Hexagonal Co6HfGe4 from first principles

This crystal was derived from Ni6HfGe4 (P-6m2) by replacing Ni by Co.

Structure relaxed by r2SCAN in our DFT code. Relaxed separately: the hybrid HSE06 (our DFT code), PBEsol (our DFT code) and the machine-learned potential PET-OMat-S.

Computing times, on virtual CPUs of a shared AMD EPYC server
Method | k-points | One run
r2SCAN (our DFT code) | 5×5×8 | 65 s on 1 CPU
PBEsol (our DFT code) | 5×5×8 | 36 s on 1 CPU
r2SCAN (our DFT code, second run) | 5×5×8 | 49 s on 1 CPU
HSE06 (our DFT code) | 5×5×8 | 93 s on 6 CPUs
PET-OMat-S | n/a | under 1 s on 1 CPU
One run is the wall time to compute the 11-atom cell from scratch, at fixed geometry with those k-points, plus any analysis of its bands, orbitals and charges, which differs between methods.

The properties listed below are for a state with no moment on Co. HSE06 tends to make a metal's bands too wide and its moments too large, so a GGA is often nearer to measurement. The density of states is a broadened average over interpolated bands, and can be 20% or more from the value at the Fermi level itself.

The crystal is hexagonal, P-6m2 (No. 187), with a = 6.691 Å, c = 3.573 Å. Its sites are Co 3j (0.2013, 0.4025, 0), 3k (0.2632, 0.1316, 1/2); Ge 1a (0, 0, 0), 3k (0.0521, 0.5260, 1/2); Hf 1e (2/3, 1/3, 0).

Property | Method and value
Formation energy (eV/atom) | r2SCAN gives −0.165, HSE06 gives −0.017, PBEsol gives −0.376, PET-OMat-S gives −0.316
Volume per atom (Å³) | r2SCAN gives 12.59, HSE06 gives 12.45, PBEsol gives 12.48, PET-OMat-S gives 12.98
Bulk modulus (GPa) | r2SCAN gives 205, PBEsol gives 209, PET-OMat-S gives 181
Density of states within 0.4 eV of E_F (states/eV per atom) | r2SCAN gives 0.70, HSE06 gives 0.29, PBEsol gives 0.78
Shear modulus (GPa) | r2SCAN gives 89, PBEsol gives 86, PET-OMat-S gives 83
Debye temperature from elasticity (K) | r2SCAN gives 431, PBEsol gives 424, PET-OMat-S gives 417
Highest phonon at Γ (cm⁻¹) | PBEsol gives 336, PET-OMat-S gives 326

It has no band gap in r2SCAN, and the states at the Fermi level are mainly Co d. It has none in HSE06 either. VdW-DF2 in the program VASP disagrees on the volume per atom, giving 13.95 Å³.

At 0 K, PBEsol finds no imaginary vibration at the zone centre.